Relaxed structures: Mn2RuPtP2

The amount of Co in Mn2RuPtP2 was varied, by putting it in place of one Mn atom (3-fold site) in cells of 24 and 12 atoms. In each cell the atoms and the lattice relaxed.

Co substituting for Mn (3-fold site) in Mn2RuPtP2 (Pmn21), 12.5% Co, spin-polarized, relaxed in PBEsol:
24
Lattice="-3.6206 6.0639 -0.0353 -3.6206 -6.0639 0.0353 3.6206 -0.0409 7.1089" pbc="T T T"
Pt -3.621 -2.405 0.596
Pt -3.621 3.626 0.564
P -3.621 0.023 0.813
P 0 0.023 0.874
Mn -5.439 1.67 1.138
Mn -1.802 1.67 1.138
Mn -1.794 -1.345 2.393
Mn -1.826 4.719 2.357
P -3.621 2.951 2.712
P -3.621 -3.062 2.774
Ru -3.621 0.617 3.015
Ru 0 0.644 3.056
Pt -1.816 2.39 4.116
Pt -1.805 -3.674 4.151
P -1.83 -0.087 4.399
P 1.83 -0.087 4.399
Co -3.621 -1.642 4.484
Mn 0 -1.68 4.689
Mn 0 1.286 5.904
Mn 0 -4.777 5.976
P -1.808 -3.018 6.3
P -1.813 3.046 6.264
Ru -1.84 -0.689 6.599
Ru 1.84 -0.689 6.599

Co substituting for Mn (3-fold site) in Mn2RuPtP2 (Pmn21), 25% Co, spin-polarized, relaxed in PBEsol:
12
Lattice="3.5749 0 0 0 6.0489 -0.1076 0 -0.1252 7.1922" pbc="T T T"
Pt 0 3.605 0.585
P 0 -0.003 0.841
Mn 1.787 1.633 1.14
Mn 1.787 4.716 2.315
P 0 2.945 2.755
Ru 0 0.623 3.038
Pt 1.787 2.361 4.192
Co 0 4.427 4.387
P 1.787 5.917 4.365
Mn 0 1.167 5.982
P 1.787 2.916 6.348
Ru 1.787 5.234 6.559
